Relaxed structures: CaBr2

Films of CaBr2 with (001) faces were cut to different thicknesses. Each has the bulk's composition, and bare surfaces. The in-plane lattice was held at the bulk's, and all atoms relaxed.

The (001) surface of CaBr2 (Pnnm), 4.3 Å film, relaxed in PBEsol (GPAW):
6
Lattice="6.5063 0 0 0 6.8506 0 0 0 15.1508" pbc="T T F"
Br 4.886 1.717 6.134
Br 1.621 5.134 6.134
Ca 0 0 7.577
Ca 3.253 3.425 7.574
Br 1.633 1.708 9.016
Br 4.874 5.142 9.016

The (001) surface of CaBr2 (Pnnm), 6.5 Å film, relaxed in PBEsol (GPAW):
9
Lattice="6.5063 0 0 0 6.8506 0 0 0 17.3015" pbc="T T F"
Br 5.011 1.296 6.455
Br 1.496 5.555 6.455
Ca 3.253 3.425 6.685
Ca 0 0 8.651
Br 1.654 2.306 8.651
Br 4.852 4.545 8.651
Ca 3.253 3.425 10.616
Br 5.011 1.296 10.846
Br 1.496 5.555 10.846

The (001) surface of CaBr2 (Pnnm), 8.6 Å film, relaxed in PBEsol (GPAW):
12
Lattice="6.5063 0 0 0 6.8506 0 0 0 19.4523" pbc="T T F"
Br 4.994 1.364 6.306
Br 1.512 5.486 6.306
Ca 3.253 3.425 6.96
Ca 0 0 8.293
Br 1.679 2.274 8.905
Br 4.827 4.577 8.905
Br 4.932 1.151 10.547
Br 1.574 5.699 10.547
Ca 3.253 3.425 11.159
Ca 0 0 12.492
Br 1.741 2.061 13.146
Br 4.765 4.79 13.146

The (001) surface of CaBr2 (Pnnm), 10.8 Å film, relaxed in PBEsol (GPAW):
15
Lattice="6.5063 0 0 0 6.8506 0 0 0 21.6031" pbc="T T F"
Br 4.995 1.301 6.395
Br 1.511 5.549 6.395
Ca 3.253 3.425 6.769
Ca 0 0 8.501
Br 1.652 2.322 8.727
Br 4.854 4.529 8.727
Br 5.013 1.105 10.802
Ca 3.253 3.425 10.802
Br 1.493 5.746 10.802
Br 1.652 2.322 12.876
Br 4.854 4.529 12.876
Ca 0 0 13.102
Ca 3.253 3.425 14.834
Br 4.995 1.301 15.208
Br 1.511 5.549 15.208
